Relaxed structures: Ti3In

The crystal structure of Ti3In was changed from Pm-3m to Pmmn, P63/mmc or I4/mmm. The composition was held, and the atoms and the lattice relaxed within each structure's symmetry.

Ti3In (Pm-3m), relaxed in vdW-DF3-opt1 (Quantum ESPRESSO):
{"group": "Pm-3m", "cell": {"a": 4.115}, "sites": [["In", "1a", 0, 0, 0], ["Ti", "3c", 0, 0.5, 0.5]]}

Ti3In (I4/mmm), relaxed in vdW-DF3-opt1 (Quantum ESPRESSO):
{"group": "I4/mmm", "cell": {"a": 4.025, "c": 8.656}, "sites": [["In", "2b", 0, 0, 0.5], ["Ti", "2a", 0, 0, 0], ["Ti", "4d", 0, 0.5, 0.25]]}
